Zn5S4Te (P3m1)

This crystal was derived from Hg5S4Te (P3m1) by replacing Hg by Zn.

r2SCAN: meta-GGA DFT (our DFT code), gave the structure
G0W0@r2SCAN: many-body GW (VASP), at the r2SCAN geometry
PBEsol: plane-wave DFT (our DFT code), relaxed for itself

Computing times, on virtual CPUs of a shared AMD EPYC server
Method | k-points | One run
r2SCAN (our DFT code) | 7×7×1 | 74 s on 1 CPU
PBEsol (our DFT code) | 7×7×1 | 51 s on 1 CPU
TM (VASP) | 7×7×1 | not given
CAM-B3LYP (VASP) | 4×4×1 | not given
HSE06 (VASP) | 4×4×1 | not given
G0W0@r2SCAN (VASP) | 4×4×1 | not given
One run is the wall time to compute the 20-atom cell from scratch, at fixed geometry with those k-points, plus any analysis of its bands, orbitals and charges, which differs between methods.

The G0W0@r2SCAN gap is rough, as its basis and k-mesh aren't fully converged. Spin-orbit coupling is left out of the properties listed below, though the crystal holds Te. The formation energy's elemental references include the S8 molecule.

The crystal is trigonal (P3m1). Its primitive cell in extended XYZ format, in Å:
20
Lattice="3.9115 0 0 -1.9557 3.3875 0 0 0 32.1074" pbc="T T T"
S 0 0 2.355
S 0 0 8.503
S 0 0 14.651
S 0 2.258 5.429
S 0 2.258 11.577
S 0 2.258 17.725
S 0 2.258 24.56
S 0 2.258 31.391
Te 0 0 21.09
Te 0 0 27.922
Zn 0 0 0.012
Zn 0 0 6.16
Zn 0 0 12.307
Zn 0 0 18.453
Zn 0 0 25.285
Zn 0 2.258 3.086
Zn 0 2.258 9.234
Zn 0 2.258 15.381
Zn 0 2.258 22.246
Zn 0 2.258 29.077

At 0 K, r2SCAN finds no imaginary vibration at the zone centre.

Band gap (eV): r2SCAN gives 0.67, G0W0@r2SCAN gives 1.45, PBEsol gives 0.14
Formation energy (eV/atom): r2SCAN gives −0.854, PBEsol gives −0.691
Volume per atom (Å³): r2SCAN gives 21.27, PBEsol gives 20.84
Bulk modulus (GPa): PBEsol gives 70

In r2SCAN the gap is direct; the valence edge is mainly Te p; the conduction edge is mainly Zn s and S s. CAM-B3LYP typically makes a semiconductor's gap 2.5 eV too wide. The hybrid CAM-B3LYP in the program VASP disagrees on the band gap, giving 3.88 eV. mBJ in the program VASP has no result, as it failed a test of convergence.